Relaxed structures: RbScO2

In strained RbScO2, one Sc atom in 8 was replaced by Ca or Pb. All runs used one cell of 32 atoms, in which the atoms and the lattice normal to the strained plane relaxed.

RbScO2 (P63/mmc), under -4.5% of biaxial strain in the (0001) plane, relaxed in PBE:
{"group": "P6_3/mmc", "cell": {"a": 3.137, "c": 13.051}, "sites": [["O", "4f", "1/3", "2/3", 0.0858], ["Rb", "2d", "1/3", "2/3", 0.75], ["Sc", "2a", 0, 0, 0]]}

Pb substituting for Sc in RbScO2 (P63/mmc), under -4.5% of biaxial strain in the (0001) plane, 1 in 8, spin-polarized, relaxed in PBE:
{"group": "P-3m1", "cell": {"a": 6.275, "c": 13.182}, "sites": [["O", "2d", "1/3", "2/3", 0.5856], ["O", "2d", "1/3", "2/3", 0.9145], ["O", "6i", 0.1665, 0.333, 0.4152], ["O", "6i", 0.18, 0.3601, 0.0925], ["Pb", "1a", 0, 0, 0], ["Rb", "2d", "1/3", "2/3", 0.2572], ["Rb", "6i", 0.1671, 0.3341, 0.7492], ["Sc", "1b", 0, 0, 0.5], ["Sc", "3e", 0, 0.5, 0], ["Sc", "3f", 0, 0.5, 0.5]]}
